Tetragonal CaIr2In2 from first principles

This crystal was modelled from SrIr2In2 (I4/mmm) by replacing Sr by Ca.

How was it computed?
PBEsol: plane-wave DFT (GPAW), gave the structure
MACE-MPA-0: machine-learned potential, relaxed for itself
r2SCAN: meta-GGA DFT (VASP), relaxed for itself
rMS-RPBEl: meta-GGA DFT (VASP), relaxed for itself

Computing times, on virtual CPUs of a shared Intel Xeon server
Method | k-points | One run
PBEsol (GPAW) | 9×9×9 | 2.6 min on 4 CPUs
r2SCAN (VASP) | 9×9×9 | not given
rMS-RPBEl (VASP) | 9×9×9 | not given
RPA@r2SCAN (VASP) | n/a | not given
MACE-MPA-0 | n/a | under 1 s on 1 CPU
One run is the wall time to compute the 5-atom cell from scratch, at fixed geometry with those k-points, plus any analysis of its bands, orbitals and charges, which differs between methods. The RPA's time for a cell covers about twenty starts of its program, on the primitive cell and several k-meshes, which count as one run.

The cell relaxed into a higher symmetry, space group 139. rMS-RPBEl is a regularised meta-GGA “made simple”, meant for molecules on metals. The density of states is a broadened average over interpolated bands, and can be 20% or more from the value at the Fermi level itself.

What does the calculation predict?
Formation energy (eV/atom): PBEsol gives −0.253, MACE-MPA-0 gives −0.295, r2SCAN gives −0.408, rMS-RPBEl gives −0.244
Volume per atom (Å³): PBEsol gives 21.23, MACE-MPA-0 gives 22.24, r2SCAN gives 21.73, rMS-RPBEl gives 21.84
Bulk modulus (GPa): MACE-MPA-0 gives 87
Density of states at E_F (states/eV per atom): PBEsol gives 0.44, r2SCAN gives 0.41, rMS-RPBEl gives 0.44

It has no band gap in PBEsol.

What is known of its stability?
At 0 K, MACE-MPA-0 finds no imaginary vibration in a supercell of 80 atoms. The RPA's numerical error is about 5 meV per atom in a crystal with a clear gap and 15 in one without, or at times three times that, so it doesn't resolve smaller differences. In RPA@r2SCAN (VASP), at the PBEsol geometry and so with some strain energy, this crystal's formation energy from the elements is −0.292 eV/atom.

Where are the atoms?
The crystal is tetragonal, I4/mmm (No. 139), with a = 4.383 Å, c = 11.054 Å. Its sites are Ca 2a (0, 0, 0); In 4d (0, 1/2, 1/4); Ir 4e (0, 0, 0.3913).